Relaxed structures: GaP

Films of GaP with (0001) faces were cut to different thicknesses. Each has the bulk's composition, and bare surfaces. The in-plane lattice was held at the bulk's, and all atoms relaxed.

GaP (R-3m), relaxed in r2SCAN+D3(BJ) (GPAW):
{"group": "R-3m", "cell": {"a": 3.843, "c": 19.1}, "sites": [["Ga", "6c", 0, 0, 0.436], ["P", "6c", 0, 0, 0.0576]]}

The (0001) surface of GaP (R-3m), 6.4 Å film, relaxed in r2SCAN (VASP):
4
Lattice="3.8385 0 0 -1.9192 3.3242 0 0 0 16.9082" pbc="T T F"
Ga 0 2.216 5.828
P 1.919 1.108 6.151
P 1.919 1.108 10.757
Ga 0 0 11.081

The (0001) surface of GaP (R-3m), 6.4 Å film, relaxed in PBEsol (VASP):
4
Lattice="3.8281 0 0 -1.914 3.3152 0 0 0 16.9082" pbc="T T F"
Ga 0 2.21 5.464
P 1.914 1.105 5.859
P 1.914 1.105 11.049
Ga 0 0 11.445

The (0001) surface of GaP (R-3m), 12.7 Å film, relaxed in r2SCAN (VASP):
8
Lattice="3.8385 0 0 -1.9192 3.3242 0 0 0 23.2651" pbc="T T F"
Ga 0 2.216 6.455
P 1.919 1.108 7.289
P 1.919 1.108 9.561
Ga 0 0 10.395
Ga 0 0 12.87
P 0 2.216 13.704
P 0 2.216 15.976
Ga 1.919 1.108 16.81

The (0001) surface of GaP (R-3m), 12.7 Å film, relaxed in PBEsol (VASP):
8
Lattice="3.8281 0 0 -1.914 3.3152 0 0 0 23.2651" pbc="T T F"
Ga 0 2.21 6.466
P 1.914 1.105 7.293
P 1.914 1.105 9.572
Ga 0 0 10.396
Ga 0 0 12.87
P 0 2.21 13.693
P 0 2.21 15.973
Ga 1.914 1.105 16.799

The (0001) surface of GaP (R-3m), 12.7 Å film, relaxed in r2SCAN+D3(BJ) (GPAW):
8
Lattice="3.8429 0 0 -1.9214 3.328 0 0 0 23.2651" pbc="T T F"
Ga 0 2.219 6.442
P 1.921 1.109 7.292
P 1.921 1.109 9.559
Ga 0 0 10.399
Ga 0 0 12.866
P 0 2.219 13.706
P 0 2.219 15.973
Ga 1.921 1.109 16.823

The (0001) surface of GaP (R-3m), 19.1 Å film, relaxed in r2SCAN (VASP):
12
Lattice="3.8385 0 0 -1.9192 3.3242 0 0 0 29.622" pbc="T T F"
Ga 0 2.216 6.435
P 1.919 1.108 7.292
P 1.919 1.108 9.529
Ga 0 0 10.386
Ga 0 0 12.85
P 0 2.216 13.708
P 0 2.216 15.914
Ga 1.919 1.108 16.772
Ga 1.919 1.108 19.236
P 0 0 20.093
P 0 0 22.33
Ga 0 2.216 23.187

The (0001) surface of GaP (R-3m), 19.1 Å film, relaxed in PBEsol (VASP):
12
Lattice="3.8281 0 0 -1.914 3.3152 0 0 0 29.622" pbc="T T F"
Ga 0 2.21 6.467
P 1.914 1.105 7.31
P 1.914 1.105 9.562
Ga 0 0 10.399
Ga 0 0 12.857
P 0 2.21 13.702
P 0 2.21 15.92
Ga 1.914 1.105 16.765
Ga 1.914 1.105 19.223
P 0 0 20.06
P 0 0 22.312
Ga 0 2.21 23.155
